Relaxed structures: Sc2TiSiO7

One point defect at a time was put into Sc2TiSiO7: O vacancy (site 4 of 5); Sc vacancy; Cu interstitial. The perfect cell has 33 atoms. Its lattice was held, and the atoms relaxed.

A neutral O vacancy (site 4 of 5) in Sc2TiSiO7 (Cm), 33-atom cell, relaxed in PBEsol:
32
Lattice="5.3832 0 4.8454 4.2077 -4.3272 -4.8405 4.2077 4.3272 -4.8405" pbc="T T T"
Si 9.524 0 -7.721
O 7.994 0 -7.149
Ti 6.229 0 -6.798
O 10.444 0 -6.336
O 6.085 -1.525 -5.805
O 6.085 1.525 -5.805
Sc 7.412 -2.661 -4.804
Sc 4.222 -1.654 -4.838
Sc 4.222 1.654 -4.838
Sc 7.412 2.661 -4.804
O 5.498 -2.969 -3.791
O 8.658 -1.354 -3.767
O 8.658 1.354 -3.767
O 5.498 2.969 -3.791
O 4.601 0 -3.67
O 11.001 0 -3.689
Si 8.466 0 -2.847
O 6.948 0 -2.253
Ti 5.18 0 -1.931
O 2.94 0 -1.455
O 9.413 0 -1.479
O 8.247 -2.771 -0.988
O 8.247 2.771 -0.988
O 5.041 -1.52 -0.933
O 5.041 1.52 -0.933
Sc 6.419 -2.658 0.024
Sc 6.419 2.658 0.024
O 7.685 -1.361 1.066
O 7.685 1.361 1.066
Si 7.442 0 1.967
O 5.857 0 2.357
Ti 4.132 0 2.887

A neutral Sc vacancy in Sc2TiSiO7 (Cm), 33-atom cell, spin-polarized, relaxed in PBEsol:
32
Lattice="5.3832 0 4.8454 4.2077 -4.3272 -4.8405 4.2077 4.3272 -4.8405" pbc="T T T"
Si 9.785 -0.065 -7.753
O 8.132 -0.144 -7.197
Ti 6.378 -0.101 -6.728
O 10.387 0.006 -6.183
O 5.946 -1.539 -5.833
O 6.136 1.454 -5.816
Sc 4.246 1.68 -4.883
Sc 7.362 2.759 -4.846
O 5.47 2.891 -3.834
O 4.662 0.014 -3.722
O 8.576 1.393 -3.75
O 5.048 -2.965 -3.572
O 9.098 -1.241 -3.64
O 11.003 -0.012 -3.587
Si 8.422 0.04 -2.855
O 6.859 -0.313 -2.552
Ti 5.091 0.021 -1.882
O 3.067 -0.184 -1.634
O 9.165 0.095 -1.39
O 5.344 1.55 -1.126
O 8.201 -2.76 -0.999
O 8.338 2.911 -0.959
O 5.113 -1.344 -0.677
Sc 6.367 -2.676 0.046
Sc 9.559 -1.637 -0.043
Sc 6.498 2.645 -0.015
O 7.641 -1.352 0.989
O 7.782 1.342 1.037
O 3.085 0.051 1.328
Si 7.458 -0.012 1.915
O 5.892 0.081 2.356
Ti 4.149 0.081 2.846

A neutral Cu interstitial in Sc2TiSiO7 (Cm), 33-atom cell, spin-polarized, relaxed in PBEsol:
34
Lattice="5.3832 0 4.8454 4.2077 -4.3272 -4.8405 4.2077 4.3272 -4.8405" pbc="T T T"
Si 9.521 -0.02 -7.75
O 7.986 -0.205 -7.3
Ti 6.26 -0.056 -6.837
O 10.402 0.01 -6.338
O 6.361 1.48 -5.864
O 6.056 -1.544 -5.792
Sc 4.501 1.859 -5.107
Sc 7.39 -2.674 -4.763
Sc 4.257 -1.581 -4.803
Sc 7.57 2.741 -4.803
O 8.546 -1.277 -3.766
O 4.55 0.218 -3.798
O 8.738 1.421 -3.788
O 5.667 3.006 -3.844
O 5.469 -2.943 -3.749
O 10.961 0.013 -3.698
Si 8.477 0.088 -2.88
O 6.965 0.168 -2.24
Ti 5.049 0.132 -2.012
O 2.985 0.001 -1.458
O 9.463 0.073 -1.538
O 4.905 1.701 -1.074
O 5.137 -1.464 -1.039
O 8.358 -2.806 -0.944
O 8.077 2.629 -0.722
Cu 7.221 0.197 -0.354
Sc 6.437 -2.696 -0.057
Sc 6.224 2.66 0.112
O 7.639 -1.365 1.105
O 3.753 0.05 1.229
O 6.875 1.117 1.35
Si 7.203 -0.222 2.238
O 5.91 -0.747 3.07
Ti 4.078 -0.126 3.07
